Relaxed structures: AgGaS2

In AgGaS2, a fraction x of the S atoms was replaced by Se. Every composition used one cell of 8 atoms with 4 of these sites, and the atoms and the lattice relaxed.

AgGaS2 (I-42d), relaxed in PBEsol (VASP):
{"group": "I-42d", "cell": {"a": 5.65, "c": 10.486}, "sites": [["Ag", "4a", 0, 0, 0], ["Ga", "4b", 0, 0, 0.5], ["S", "8d", 0.218, 0.25, 0.625]]}

Ag2Ga2SeS3 (C2), relaxed in PBEsol (VASP):
{"group": "C2", "cell": {"a": 12.033, "b": 5.666, "c": 5.765, "beta": 117.96}, "sites": [["Ag", "4c", 0.1344, 0.1353, 0.3689], ["Ga", "4c", 0.1261, 0.6183, 0.8807], ["S", "2a", 0, 0.4025, 0], ["S", "4c", 0.2486, 0.3681, 0.784], ["Se", "2b", 0, 0.8541, 0.5]]}

Ag2Ga2SeS3 (C2), relaxed in LDA (CP2K):
{"group": "C2", "cell": {"a": 11.985, "b": 5.61, "c": 5.715, "beta": 117.85}, "sites": [["Ag", "4c", 0.1342, 0.1349, 0.3689], ["Ga", "4c", 0.126, 0.6184, 0.8803], ["S", "2a", 0, 0.401, 0], ["S", "4c", 0.2486, 0.3681, 0.7827], ["Se", "2b", 0, 0.856, 0.5]]}

AgGaSeS (I212121), relaxed in PBEsol (VASP):
{"group": "I2_12_12_1", "cell": {"a": 5.675, "b": 5.872, "c": 10.802}, "sites": [["Ag", "4c", 0, 0.25, 0.6065], ["Ga", "4c", 0, 0.25, 0.1228], ["S", "4b", 0.25, 0.0393, 0], ["Se", "4a", 0.2339, 0.5, 0.25]]}

AgGaSeS (I212121), relaxed in LDA (GPAW):
{"group": "I2_12_12_1", "cell": {"a": 5.616, "b": 5.796, "c": 10.792}, "sites": [["Ag", "4c", 0, 0.25, 0.6068], ["Ga", "4c", 0, 0.25, 0.1235], ["S", "4b", 0.25, 0.0349, 0], ["Se", "4a", 0.2376, 0.5, 0.25]]}

Ag2Ga2Se3S (C2), relaxed in PBEsol (VASP):
{"group": "C2", "cell": {"a": 12.327, "b": 5.904, "c": 5.793, "beta": 117.83}, "sites": [["Ag", "4c", 0.1144, 0.8729, 0.8277], ["Ga", "4c", 0.1245, 0.3772, 0.3759], ["S", "2b", 0, 0.5795, 0.5], ["Se", "2a", 0, 0.1446, 0], ["Se", "4c", 0.2431, 0.6378, 0.2625]]}
